Relaxed structures: Mn6AuGaC2

Biaxial strain was applied to Mn6AuGaC2 in the (100) plane. Positive strain is tensile. The atoms and the rest of the lattice relaxed, so that the only stress is the imposed one.

Mn6AuGaC2 (P4/mmm), -0.5% biaxial strain in the (100) plane, spin-polarized, relaxed in PBE:
{"group": "Pmmm", "cell": {"a": 3.896, "b": 3.932, "c": 7.724}, "sites": [["Au", "1a", 0, 0, 0], ["C", "2t", 0.5, 0.5, 0.2506], ["Ga", "1c", 0, 0, 0.5], ["Mn", "1f", 0.5, 0.5, 0], ["Mn", "1h", 0.5, 0.5, 0.5], ["Mn", "2r", 0, 0.5, 0.2693], ["Mn", "2s", 0.5, 0, 0.2699]]}

Mn6AuGaC2 (P4/mmm), +0.5% biaxial strain in the (100) plane, spin-polarized, relaxed in PBE:
{"group": "Pmmm", "cell": {"a": 3.897, "b": 3.935, "c": 7.802}, "sites": [["Au", "1a", 0, 0, 0], ["C", "2t", 0.5, 0.5, 0.2507], ["Ga", "1c", 0, 0, 0.5], ["Mn", "1f", 0.5, 0.5, 0], ["Mn", "1h", 0.5, 0.5, 0.5], ["Mn", "2r", 0, 0.5, 0.2697], ["Mn", "2s", 0.5, 0, 0.2703]]}

Mn6AuGaC2 (P4/mmm), +1% biaxial strain in the (100) plane, spin-polarized, relaxed in PBE:
{"group": "Pmmm", "cell": {"a": 3.878, "b": 3.954, "c": 7.841}, "sites": [["Au", "1a", 0, 0, 0], ["C", "2t", 0.5, 0.5, 0.2507], ["Ga", "1c", 0, 0, 0.5], ["Mn", "1f", 0.5, 0.5, 0], ["Mn", "1h", 0.5, 0.5, 0.5], ["Mn", "2r", 0, 0.5, 0.2695], ["Mn", "2s", 0.5, 0, 0.2707]]}

Mn6AuGaC2 (P4/mmm), +1% biaxial strain in the (100) plane, other dimensions held, spin-polarized, relaxed in PBE:
{"group": "Pmmm", "cell": {"a": 3.915, "b": 3.954, "c": 7.841}, "sites": [["Au", "1a", 0, 0, 0], ["C", "2t", 0.5, 0.5, 0.251], ["Ga", "1c", 0, 0, 0.5], ["Mn", "1f", 0.5, 0.5, 0], ["Mn", "1h", 0.5, 0.5, 0.5], ["Mn", "2r", 0, 0.5, 0.2701], ["Mn", "2s", 0.5, 0, 0.2707]]}
